Relaxed structures: Ga2AlAsSb2

Films of Ga2AlAsSb2 were cut with (010) or (100) faces. Each has the bulk's composition, and bare surfaces. Indices refer to the conventional cell of the ordered crystal (Imm2). On the tetragonal axes of the simpler crystal in which Al and Ga aren't told apart, (010) is of the type {100} and (100) is of the type {100}. The in-plane lattice was held at the bulk's, and all atoms relaxed.

Ga2AlAsSb2 (Imm2), relaxed in r2SCAN (VASP):
{"group": "Imm2", "cell": {"a": 4.239, "b": 4.247, "c": 17.911}, "sites": [["Al", "2a", 0, 0, 0.6584], ["As", "2b", 0, 0.5, 0.0836], ["Ga", "2a", 0, 0, 0.0074], ["Ga", "2a", 0, 0, 0.3337], ["Sb", "2b", 0, 0.5, 0.4204], ["Sb", "2b", 0, 0.5, 0.7465]]}

The (010) surface of Ga2AlAsSb2 (Imm2), 8.6 Å film, relaxed in r2SCAN (VASP):
24
Lattice="17.9134 0 0 0 4.2397 0 0 0 19.4383" pbc="T T F"
Sb 7.717 0 6.22
As 1.41 0 6.318
Sb 13.19 0 6.281
Al 2.543 2.12 6.915
Ga 14.506 2.12 7.063
Ga 8.92 2.12 7.185
Ga 6.21 0 8.43
Ga 0.221 0 8.485
Sb 4.622 2.12 8.548
Al 11.987 0 8.69
Sb 16.559 2.12 8.699
As 10.639 2.12 8.903
As 1.682 0 10.536
Sb 7.602 0 10.739
Al 3.03 2.12 10.748
Sb 13.578 0 10.891
Ga 9.178 2.12 10.953
Ga 15.167 2.12 11.009
Ga 17.876 0 12.253
Ga 5.55 0 12.375
Al 11.5 0 12.523
As 10.367 2.12 13.12
Sb 4.234 2.12 13.158
Sb 16.674 2.12 13.218

The (100) surface of Ga2AlAsSb2 (Imm2), 8.6 Å film, relaxed in r2SCAN (VASP):
24
Lattice="4.2454 0 0 0 17.9134 0 0 0 19.4243" pbc="T T F"
Sb 0 4.232 6.2
As 0 10.521 6.293
Sb 0 16.702 6.304
Ga 2.123 9.369 6.905
Ga 2.123 15.362 7.052
Al 2.123 3.037 7.197
Ga 0 5.72 8.424
Sb 2.123 7.305 8.535
Al 0 11.703 8.454
Sb 2.123 13.299 8.671
Ga 0 17.861 8.721
As 2.123 1.326 8.919
As 0 10.283 10.506
Ga 2.123 8.904 10.703
Sb 0 4.342 10.754
Sb 0 16.262 10.889
Al 2.123 2.746 10.971
Ga 2.123 14.677 11
Al 0 11.994 12.227
Ga 0 6.406 12.372
Ga 0 0.412 12.52
As 2.123 1.564 13.131
Sb 2.123 7.746 13.12
Sb 2.123 13.189 13.224
